Relaxed structures: K3Au3Sb2

In K3Au3Sb2, a fraction x of the K atoms was replaced by Na. Every composition used one cell of 8 atoms with 3 of these sites, and the atoms and the lattice relaxed.

K3Au3Sb2 (R-3m), relaxed in PBE (VASP):
{"group": "R-3m", "cell": {"a": 6.358, "c": 21.789}, "sites": [["Au", "9e", 0, 0.5, 0], ["K", "3b", 0, 0, 0.5], ["K", "6c", 0, 0, 0.0809], ["Sb", "6c", 0, 0, 0.2425]]}
